Relaxed structures: ScPdCu

Films of ScPdCu with (100) faces were cut to different thicknesses. Each has the bulk's composition, and bare surfaces. Indices refer to the conventional cell of the ordered crystal (Cmcm). The in-plane lattice was held at the bulk's, and all atoms relaxed.

ScPdCu (Cmcm), relaxed in r2SCAN+D3(BJ)-ATM:
{"group": "Cmcm", "cell": {"a": 4.254, "b": 8.917, "c": 5.096}, "sites": [["Cu", "4a", 0, 0, 0], ["Pd", "4c", 0, 0.4017, 0.25], ["Sc", "4c", 0, 0.2927, 0.75]]}

The (100) surface of ScPdCu (Cmcm), 4.2 Å film, relaxed in r2SCAN:
12
Lattice="8.9592 0 0 0 5.1117 0 0 0 15.1193" pbc="T T F"
Pd 1.095 1.278 6.381
Pd 7.864 3.834 6.381
Sc 7.128 1.278 6.574
Sc 1.832 3.834 6.574
Cu 4.48 0 6.773
Cu 4.48 2.556 6.773
Cu 0 0 8.346
Cu 0 2.556 8.346
Sc 2.648 1.278 8.545
Sc 6.311 3.834 8.545
Pd 5.575 1.278 8.739
Pd 3.384 3.834 8.739

The (100) surface of ScPdCu (Cmcm), 4.2 Å film, relaxed in PBEsol:
12
Lattice="8.886 0 0 0 5.0737 0 0 0 15.1193" pbc="T T F"
Pd 1.073 1.268 6.39
Pd 7.813 3.805 6.39
Sc 7.07 1.268 6.58
Sc 1.816 3.805 6.58
Cu 4.443 0 6.765
Cu 4.443 2.537 6.765
Cu 0 0 8.354
Cu 0 2.537 8.354
Sc 2.627 1.268 8.54
Sc 6.259 3.805 8.54
Pd 5.516 1.268 8.729
Pd 3.37 3.805 8.729

The (100) surface of ScPdCu (Cmcm), 4.2 Å film, relaxed in r2SCAN+D3(BJ)-ATM:
12
Lattice="8.9194 0 0 0 5.095 0 0 0 15.1193" pbc="T T F"
Pd 1.094 1.274 6.375
Pd 7.826 3.821 6.375
Sc 7.092 1.274 6.571
Sc 1.827 3.821 6.571
Cu 4.46 0 6.774
Cu 4.46 2.547 6.774
Cu 0 0 8.345
Cu 0 2.547 8.345
Sc 2.632 1.274 8.549
Sc 6.287 3.821 8.549
Pd 5.553 1.274 8.745
Pd 3.366 3.821 8.745

The (100) surface of ScPdCu (Cmcm), 6.4 Å film, relaxed in r2SCAN:
18
Lattice="8.9592 0 0 0 5.1117 0 0 0 17.2386" pbc="T T F"
Pd 0.938 1.278 6.526
Sc 7.168 1.278 6.532
Sc 1.791 3.834 6.532
Pd 8.021 3.834 6.526
Cu 4.48 0 6.613
Cu 4.48 2.556 6.613
Cu 0 0 8.619
Sc 2.662 1.278 8.619
Pd 5.502 1.278 8.619
Cu 0 2.556 8.619
Pd 3.458 3.834 8.619
Sc 6.297 3.834 8.619
Cu 4.48 0 10.625
Cu 4.48 2.556 10.625
Pd 0.938 1.278 10.712
Sc 7.168 1.278 10.706
Sc 1.791 3.834 10.706
Pd 8.021 3.834 10.712

The (100) surface of ScPdCu (Cmcm), 6.4 Å film, relaxed in PBEsol:
18
Lattice="8.886 0 0 0 5.0737 0 0 0 17.2386" pbc="T T F"
Pd 0.922 1.268 6.537
Sc 7.101 1.268 6.544
Sc 1.785 3.805 6.544
Pd 7.964 3.805 6.537
Cu 4.443 0 6.615
Cu 4.443 2.537 6.615
Cu 0 0 8.619
Sc 2.638 1.268 8.619
Pd 5.446 1.268 8.619
Cu 0 2.537 8.619
Pd 3.44 3.805 8.619
Sc 6.248 3.805 8.619
Cu 4.443 0 10.624
Cu 4.443 2.537 10.624
Pd 0.922 1.268 10.702
Sc 7.101 1.268 10.695
Sc 1.785 3.805 10.695
Pd 7.964 3.805 10.702

The (100) surface of ScPdCu (Cmcm), 6.4 Å film, relaxed in r2SCAN+D3(BJ)-ATM:
18
Lattice="8.9194 0 0 0 5.095 0 0 0 17.2386" pbc="T T F"
Pd 0.938 1.274 6.527
Sc 7.133 1.274 6.528
Sc 1.787 3.821 6.528
Pd 7.981 3.821 6.527
Cu 4.46 0 6.614
Cu 4.46 2.547 6.614
Cu 0 0 8.619
Sc 2.651 1.274 8.619
Pd 5.48 1.274 8.619
Cu 0 2.547 8.619
Pd 3.44 3.821 8.619
Sc 6.268 3.821 8.619
Cu 4.46 0 10.625
Cu 4.46 2.547 10.625
Pd 0.938 1.274 10.711
Sc 7.133 1.274 10.71
Sc 1.787 3.821 10.71
Pd 7.981 3.821 10.711

The (100) surface of ScPdCu (Cmcm), 8.5 Å film, relaxed in r2SCAN:
24
Lattice="8.9592 0 0 0 5.1117 0 0 0 19.358" pbc="T T F"
Pd 0.925 1.278 6.482
Pd 8.034 3.834 6.482
Cu 4.48 0 6.626
Sc 7.121 1.278 6.565
Cu 4.48 2.556 6.626
Sc 1.838 3.834 6.565
Cu 0 0 8.55
Cu 0 2.556 8.55
Sc 2.662 1.278 8.592
Sc 6.297 3.834 8.592
Pd 5.423 1.278 8.684
Pd 3.537 3.834 8.684
Pd 0.943 1.278 10.674
Pd 8.016 3.834 10.674
Cu 4.48 0 10.808
Sc 7.142 1.278 10.766
Cu 4.48 2.556 10.808
Sc 1.817 3.834 10.766
Cu 0 0 12.732
Cu 0 2.556 12.732
Sc 2.642 1.278 12.793
Sc 6.317 3.834 12.793
Pd 5.404 1.278 12.876
Pd 3.555 3.834 12.876

The (100) surface of ScPdCu (Cmcm), 8.5 Å film, relaxed in PBEsol:
24
Lattice="8.886 0 0 0 5.0737 0 0 0 19.358" pbc="T T F"
Pd 0.912 1.268 6.497
Pd 7.974 3.805 6.497
Cu 4.443 0 6.64
Sc 7.06 1.268 6.585
Cu 4.443 2.537 6.64
Sc 1.826 3.805 6.585
Cu 0 0 8.554
Sc 2.635 1.268 8.597
Cu 0 2.537 8.554
Sc 6.251 3.805 8.597
Pd 5.368 1.268 8.694
Pd 3.518 3.805 8.694
Pd 0.925 1.268 10.664
Pd 7.961 3.805 10.664
Cu 4.443 0 10.804
Sc 7.078 1.268 10.761
Cu 4.443 2.537 10.804
Sc 1.808 3.805 10.761
Cu 0 0 12.718
Cu 0 2.537 12.718
Sc 2.617 1.268 12.773
Sc 6.269 3.805 12.773
Pd 5.355 1.268 12.861
Pd 3.531 3.805 12.861

The (100) surface of ScPdCu (Cmcm), 8.5 Å film, relaxed in r2SCAN+D3(BJ)-ATM:
24
Lattice="8.9194 0 0 0 5.095 0 0 0 19.358" pbc="T T F"
Pd 0.927 1.274 6.483
Pd 7.992 3.821 6.483
Cu 4.46 0 6.631
Sc 7.087 1.274 6.564
Cu 4.46 2.547 6.631
Sc 1.832 3.821 6.564
Cu 0 0 8.549
Cu 0 2.547 8.549
Sc 2.653 1.274 8.593
Sc 6.267 3.821 8.593
Pd 5.402 1.274 8.691
Pd 3.517 3.821 8.691
Pd 0.942 1.274 10.667
Pd 7.977 3.821 10.667
Cu 4.46 0 10.809
Sc 7.112 1.274 10.765
Cu 4.46 2.547 10.809
Sc 1.807 3.821 10.765
Cu 0 0 12.727
Cu 0 2.547 12.727
Sc 2.627 1.274 12.794
Sc 6.292 3.821 12.794
Pd 5.387 1.274 12.875
Pd 3.533 3.821 12.875
